Computed properties of SrCaAsCl (R3m)

The starting structure is a calculated one from the Open Quantum Materials Database.

Structure relaxed by r2SCAN in the program VASP. Also run on that structure: the hybrid HSE06 (VASP). Relaxed separately: PBEsol (VASP).

Computing times, on virtual CPUs of a shared AMD EPYC server
Method | k-points | One run
r2SCAN (VASP) | 8×8×8 | not given
PBEsol (VASP) | 8×8×8 | not given
GLLB-SC (GPAW) | 8×8×8 | 6.1 min on 2 CPUs
TASK (GPAW) | 8×8×8 | 6.8 min on 2 CPUs
HSE06 (VASP) | 4×4×4 | not given
DD-r2SCANH (VASP) | 4×4×4 | not given
One run is the wall time to compute the 4-atom cell from scratch, at fixed geometry with those k-points, plus any analysis of its bands, orbitals and charges, which differs between methods. One run of DD-r2SCANH (VASP) leaves out the run for its permittivity.

For the thermal conductivity, force constants were fitted to randomly displaced supercells, with k-meshes of their own, for the phonons' Boltzmann equation with three-phonon, four-phonon and isotope scattering. The crystal is perfect, ordered and at its 0 K volume, and conduction and scattering by electrons are left out. With r2SCAN or PBEsol, half of about 90 measured crystals came within a fifth and nine in ten within a factor of 2, not counting the softest and most anharmonic, for which no value is given. Heat that tunnels between modes is added, by Wigner's formula. Where no program gave Born charges under r2SCAN, PBEsol's were used, which in eleven tests changed a value by up to 4%. Where vibrations are sensitive to thermal motion, as here, PBEsol has typically come out a sixth too low. A random alloy can conduct several times less than an ordered one, and tens of times less if its masses differ widely.

The crystal is trigonal (R3m). Its primitive cell in extended XYZ format, in Å:
4
Lattice="2.1993 3.8093 0 -2.1993 3.8093 0 0 -2.5396 6.9386" pbc="T T T"
Cl 0 5.079 1.928
Ca 0 2.54 3.871
As 0 0 5.269
Sr 0 0 0

Method | Band gap (eV) | Formation energy (eV/atom) | Volume per atom (Å³) | Mean lattice thermal conductivity at 300 K (W/(m K))
r2SCAN | 1.71 | −1.930 | 29.07 | 1.28
HSE06 | 2.10 | n/a | n/a | n/a
PBEsol | 1.24 | −1.681 | 28.03 | n/a

In r2SCAN the gap is indirect; the valence edge is mainly As p; the conduction edge is mainly Ca d and Sr d. GLLB-SC in the program GPAW disagrees on the band gap, giving 3.09 eV.

At 0 K, r2SCAN finds no imaginary vibration at the zone centre.